Relaxed structures: Sr2ZrRuO6

A uniaxial stress strained Sr2ZrRuO6 along [001]. Positive strain is tensile. Indices refer to the conventional cell of the ordered crystal (C2/m). The atoms and the rest of the lattice relaxed, so that the only stress is the imposed one.

Sr2ZrRuO6 (C2/m), -0.8% uniaxial strain along [001], spin-polarized, relaxed in PBE (VASP):
{"group": "C2/m", "cell": {"a": 9.883, "b": 5.741, "c": 5.713, "beta": 125.14}, "sites": [["O", "4i", 0.2443, 0.5, 0.3005], ["O", "8j", 0.0299, 0.2549, 0.7856], ["Ru", "2b", 0, 0.5, 0], ["Sr", "4i", 0.2497, 0, 0.2443], ["Zr", "2c", 0, 0, 0.5]]}

Sr2ZrRuO6 (C2/m), -1.6% uniaxial strain along [001], spin-polarized, relaxed in PBE (VASP):
{"group": "C2/m", "cell": {"a": 9.869, "b": 5.763, "c": 5.667, "beta": 124.9}, "sites": [["O", "4i", 0.2444, 0.5, 0.2995], ["O", "8j", 0.0297, 0.2549, 0.7854], ["Ru", "2b", 0, 0.5, 0], ["Sr", "4i", 0.2493, 0.5, 0.7557], ["Zr", "2c", 0, 0, 0.5]]}

Sr2ZrRuO6 (C2/m), -2.4% uniaxial strain along [001], spin-polarized, relaxed in PBE (VASP):
{"group": "C2/m", "cell": {"a": 9.856, "b": 5.786, "c": 5.621, "beta": 124.65}, "sites": [["O", "4i", 0.2444, 0.5, 0.2983], ["O", "8j", 0.0294, 0.2548, 0.7852], ["Ru", "2b", 0, 0.5, 0], ["Sr", "4i", 0.2484, 0.5, 0.7557], ["Zr", "2c", 0, 0, 0.5]]}

Sr2ZrRuO6 (C2/m), -2.4% uniaxial strain along [001], other dimensions held, spin-polarized, relaxed in PBE (VASP):
{"group": "C2/m", "cell": {"a": 9.819, "b": 5.719, "c": 5.621, "beta": 124.73}, "sites": [["O", "4i", 0.2443, 0.5, 0.3006], ["O", "8j", 0.0307, 0.2548, 0.7864], ["Ru", "2b", 0, 0.5, 0], ["Sr", "4i", 0.2494, 0.5, 0.7562], ["Zr", "2c", 0, 0, 0.5]]}
